Relaxed structures: HfVGe

In HfVGe, a fraction x of the Hf atoms was replaced by Zr. Every composition used one cell of 12 atoms with 4 of these sites, and the atoms and the lattice relaxed.

HfVGe (P4/nmm), relaxed in vdW-DF2 (VASP):
{"group": "P4/nmm", "origin": 2, "cell": {"a": 3.766, "c": 7.419}, "sites": [["Ge", "2c", 0.25, 0.25, 0.2498], ["Hf", "2c", 0.25, 0.25, 0.6374], ["V", "2a", 0.25, 0.75, 0]]}

HfVGe (P4/nmm), relaxed in HSE12 (our DFT code):
{"group": "P4/nmm", "origin": 2, "cell": {"a": 3.672, "c": 7.259}, "sites": [["Ge", "2c", 0.25, 0.25, 0.2458], ["Hf", "2c", 0.25, 0.25, 0.6376], ["V", "2a", 0.25, 0.75, 0]]}

HfVGe (P4/nmm), relaxed in HSE06 (our DFT code):
{"group": "P4/nmm", "origin": 2, "cell": {"a": 3.677, "c": 7.262}, "sites": [["Ge", "2c", 0.25, 0.25, 0.2464], ["Hf", "2c", 0.25, 0.25, 0.6377], ["V", "2a", 0.25, 0.75, 0]]}

Hf3ZrV4Ge4 (I4mm), relaxed in PBEsol (our DFT code):
{"group": "I4mm", "cell": {"a": 5.181, "c": 14.444}, "sites": [["Ge", "2a", 0, 0, 0.1255], ["Ge", "2a", 0, 0, 0.6254], ["Ge", "4b", 0, 0.5, 0.3745], ["Hf", "2a", 0, 0, 0.4307], ["Hf", "4b", 0, 0.5, 0.0694], ["V", "8c", 0.2497, 0.2497, 0.2499], ["Zr", "2a", 0, 0, 0.9312]]}

Hf3ZrV4Ge4 (I4mm), relaxed in vdW-DF2 (VASP):
{"group": "I4mm", "cell": {"a": 5.336, "c": 14.871}, "sites": [["Ge", "2a", 0, 0, 0.1253], ["Ge", "2a", 0, 0, 0.6253], ["Ge", "4b", 0, 0.5, 0.3746], ["Hf", "2a", 0, 0, 0.431], ["Hf", "4b", 0, 0.5, 0.0691], ["V", "8c", 0.2495, 0.2495, 0.2499], ["Zr", "2a", 0, 0, 0.9316]]}

Hf3ZrV4Ge4 (I4mm), relaxed in HSE12 (our DFT code):
{"group": "I4mm", "cell": {"a": 5.2, "c": 14.545}, "sites": [["Ge", "2a", 0, 0, 0.1271], ["Ge", "2a", 0, 0, 0.6274], ["Ge", "4b", 0, 0.5, 0.3727], ["Hf", "2a", 0, 0, 0.4307], ["Hf", "4b", 0, 0.5, 0.0691], ["V", "8c", 0.2494, 0.2494, 0.2499], ["Zr", "2a", 0, 0, 0.9314]]}

HfZrV2Ge2 (P4mm), relaxed in r2SCAN (our DFT code):
{"group": "P4mm", "cell": {"a": 3.699, "c": 7.291}, "sites": [["Ge", "1a", 0, 0, 0.2475], ["Ge", "1b", 0.5, 0.5, 0.752], ["Hf", "1a", 0, 0, 0.6399], ["V", "2c", 0, 0.5, 0.9994], ["Zr", "1b", 0.5, 0.5, 0.3618]]}

HfZrV2Ge2 (P4mm), relaxed in PBEsol (our DFT code):
{"group": "P4mm", "cell": {"a": 3.67, "c": 7.238}, "sites": [["Ge", "1a", 0, 0, 0.2484], ["Ge", "1b", 0.5, 0.5, 0.7513], ["Hf", "1a", 0, 0, 0.6395], ["V", "2c", 0, 0.5, 0.9995], ["Zr", "1b", 0.5, 0.5, 0.3618]]}

HfZrV2Ge2 (P4mm), relaxed in vdW-DF2 (VASP):
{"group": "P4mm", "cell": {"a": 3.781, "c": 7.453}, "sites": [["Ge", "1a", 0, 0, 0.2486], ["Ge", "1b", 0.5, 0.5, 0.7509], ["Hf", "1a", 0, 0, 0.6391], ["V", "2c", 0, 0.5, 0.9994], ["Zr", "1b", 0.5, 0.5, 0.3625]]}

HfZrV2Ge2 (P4mm), relaxed in HSE12 (our DFT code):
{"group": "P4mm", "cell": {"a": 3.682, "c": 7.287}, "sites": [["Ge", "1a", 0, 0, 0.2451], ["Ge", "1b", 0.5, 0.5, 0.7548], ["Hf", "1a", 0, 0, 0.6388], ["V", "2c", 0, 0.5, 0.9997], ["Zr", "1b", 0.5, 0.5, 0.3621]]}

HfZrV2Ge2 (P4mm), relaxed in HSE06 (our DFT code):
{"group": "P4mm", "cell": {"a": 3.687, "c": 7.29}, "sites": [["Ge", "1a", 0, 0, 0.2457], ["Ge", "1b", 0.5, 0.5, 0.7542], ["Hf", "1a", 0, 0, 0.6388], ["V", "2c", 0, 0.5, 0.9996], ["Zr", "1b", 0.5, 0.5, 0.3621]]}

HfZr3V4Ge4 (I4mm), relaxed in PBEsol (our DFT code):
{"group": "I4mm", "cell": {"a": 5.199, "c": 14.507}, "sites": [["Ge", "2a", 0, 0, 0.374], ["Ge", "2a", 0, 0, 0.8741], ["Ge", "4b", 0, 0.5, 0.1259], ["Hf", "2a", 0, 0, 0.0701], ["V", "8c", 0.2497, 0.2497, 0.2499], ["Zr", "2a", 0, 0, 0.5695], ["Zr", "4b", 0, 0.5, 0.4305]]}

HfZr3V4Ge4 (I4mm), relaxed in vdW-DF2 (VASP):
{"group": "I4mm", "cell": {"a": 5.358, "c": 14.937}, "sites": [["Ge", "2a", 0, 0, 0.3742], ["Ge", "2a", 0, 0, 0.8742], ["Ge", "4b", 0, 0.5, 0.1257], ["Hf", "2a", 0, 0, 0.07], ["V", "8c", 0.2495, 0.2495, 0.2499], ["Zr", "2a", 0, 0, 0.5692], ["Zr", "4b", 0, 0.5, 0.4308]]}

HfZr3V4Ge4 (I4mm), relaxed in HSE12 (our DFT code):
{"group": "I4mm", "cell": {"a": 5.214, "c": 14.601}, "sites": [["Ge", "2a", 0, 0, 0.3725], ["Ge", "2a", 0, 0, 0.8722], ["Ge", "4b", 0, 0.5, 0.1276], ["Hf", "2a", 0, 0, 0.0699], ["V", "8c", 0.2494, 0.2494, 0.2499], ["Zr", "2a", 0, 0, 0.569], ["Zr", "4b", 0, 0.5, 0.4308]]}

ZrVGe (P4/nmm), relaxed in vdW-DF2 (VASP):
{"group": "P4/nmm", "origin": 2, "cell": {"a": 3.796, "c": 7.485}, "sites": [["Ge", "2c", 0.25, 0.25, 0.248], ["V", "2a", 0.25, 0.75, 0], ["Zr", "2c", 0.25, 0.25, 0.6392]]}

ZrVGe (P4/nmm), relaxed in HSE12 (our DFT code):
{"group": "P4/nmm", "origin": 2, "cell": {"a": 3.691, "c": 7.314}, "sites": [["Ge", "2c", 0.25, 0.25, 0.2445], ["V", "2a", 0.25, 0.75, 0], ["Zr", "2c", 0.25, 0.25, 0.639]]}
